Ti3PtZn2 (P4mm)

Ti3PtZn2 was derived from Ti3RhZn2 (P4mm) by replacing Rh by Pt.

Method
The geometry is from PBEsol (420 eV cutoff) under symmetry constraints. Values from the hybrid HSE06 follow a separate relaxation.

Computing times, on virtual CPUs of a shared AMD EPYC server
Method | k-points | One run
PBEsol | 12×12×4 | 42 s on 1 CPU
r2SCAN | 12×12×4 | 38 s on 1 CPU
HSE06 | 10×10×3 | 56 s on 4 CPUs
HSE03 | 10×10×3 | 46 s on 4 CPUs
One run is the wall time to compute the 6-atom cell from scratch, at fixed geometry with those k-points, plus any analysis of its bands, orbitals and charges, which differs between methods.

The plasma energy is the unscreened one, from the bands' slopes on the Fermi surface, which was sampled on a fine grid of its own, and not on the k-mesh. It is not the plasmon's energy, which is shifted by transitions between bands. Among metals that have been measured, Drude fits to optical data mostly come within 10% of such values for simple and noble metals. They are up to about 40% lower for transition metals and their compounds, and lower still for strongly correlated ones. The mean over directions is a root mean square, and can be far from the value in any one direction: here the values in the basal plane and along c differ by a factor of up to 3.1. Spin-orbit coupling can matter with Pt: in tests on metals with 5d elements, it lowered the plasma energy by 5% typically and 17% at most. The product ρλ of resistivity and mean free path follows from the Fermi surface alone, which was sampled on a fine grid of its own, and not on the k-mesh. It assumes one mean free path λ for all electrons, and gives neither ρ nor λ by itself. The smaller it is, the less resistivity a thin film's or wire's surfaces add. As a guide to real films it is rough: among metals that have been measured, fits to resistivity against thickness match it for some, and are larger for most, at times tenfold. The mean over directions is a harmonic one, and can be far from the value in any one direction: here the values in the basal plane and along c differ by a factor of up to 9.0. Spin-orbit coupling can matter with Pt: in tests on W and Pt, it raised ρλ by 10 to 25%. HSE06 tends to make a metal's bands too wide and its moments too large, so a GGA is often nearer to measurement.

Structure
The crystal is tetragonal (P4mm). Its primitive cell in fractional coordinates:
a, b, c = 3.21, 3.21, 8.853 Å; α, β, γ = 90°, 90°, 90°
Ti 0 0 0.003
Ti 0 0 0.3436
Ti 0.5 0.5 0.5256
Zn 0 0 0.6894
Zn 0.5 0.5 0.177
Pt 0.5 0.5 0.8522

Properties
Property | Method and value
Formation energy (eV/atom) | PBEsol gives −0.432, HSE06 gives −0.472
Volume per atom (Å³) | PBEsol gives 15.20, HSE06 gives 15.57
Drude plasma energy (mean over directions), in eV | PBEsol gives 2.60
Resistivity times mean free path, ρλ (mean over directions), in 10⁻¹⁶ Ω m² | PBEsol gives 18.5

It has no band gap in PBEsol, and the states at the Fermi level are mainly Ti d. It has none in HSE06 or HSE03 either.

Stability
At 0 K, PBEsol finds an imaginary vibration in a supercell of 192 atoms, which may only come from too few k-points, though r2SCAN in a DFT program finds no imaginary vibration at the zone centre.